Relaxed structures: AuSnBi

In AuSnBi, every Au atom was replaced by Cu or In. Each began in the structure of AuSnBi, and the atoms and the lattice relaxed within its symmetry.

AuSnBi (P-43m), relaxed in TM (VASP):
{"group": "P-43m", "cell": {"a": 6.811}, "sites": [["Au", "4e", 0.2642, 0.2642, 0.2642], ["Bi", "1a", 0, 0, 0], ["Bi", "3d", 0, 0, 0.5], ["Sn", "1b", 0.5, 0.5, 0.5], ["Sn", "3c", 0, 0.5, 0.5]]}

CuSnBi (P-43m), relaxed in TM (VASP):
{"group": "P-43m", "cell": {"a": 6.55}, "sites": [["Bi", "1a", 0, 0, 0], ["Bi", "3d", 0, 0, 0.5], ["Cu", "4e", 0.2624, 0.2624, 0.2624], ["Sn", "1b", 0.5, 0.5, 0.5], ["Sn", "3c", 0, 0.5, 0.5]]}

InSnBi (P-43m), unstable to distortion according to a learned potential, relaxed in TM (VASP):
{"group": "P-43m", "cell": {"a": 7.166}, "sites": [["Bi", "1a", 0, 0, 0], ["Bi", "3d", 0, 0, 0.5], ["In", "4e", 0.2597, 0.2597, 0.2597], ["Sn", "1b", 0.5, 0.5, 0.5], ["Sn", "3c", 0, 0.5, 0.5]]}

InSnBi (P-43m), held on the lattice of AuSnBi, relaxed in r2SCAN (our DFT code):
{"group": "P-43m", "cell": {"a": 6.881}, "sites": [["Bi", "1a", 0, 0, 0], ["Bi", "3d", 0, 0, 0.5], ["In", "4e", 0.26, 0.26, 0.26], ["Sn", "1b", 0.5, 0.5, 0.5], ["Sn", "3c", 0, 0.5, 0.5]]}

InSnBi (P-43m), held on the lattice of AuSnBi, relaxed in PBEsol (our DFT code):
{"group": "P-43m", "cell": {"a": 6.822}, "sites": [["Bi", "1a", 0, 0, 0], ["Bi", "3d", 0, 0, 0.5], ["In", "4e", 0.2593, 0.2593, 0.2593], ["Sn", "1b", 0.5, 0.5, 0.5], ["Sn", "3c", 0, 0.5, 0.5]]}

InSnBi (P-43m), held on the lattice of AuSnBi, relaxed in TM (VASP):
{"group": "P-43m", "cell": {"a": 6.81}, "sites": [["Bi", "1a", 0, 0, 0], ["Bi", "3d", 0, 0, 0.5], ["In", "4e", 0.2593, 0.2593, 0.2593], ["Sn", "1b", 0.5, 0.5, 0.5], ["Sn", "3c", 0, 0.5, 0.5]]}
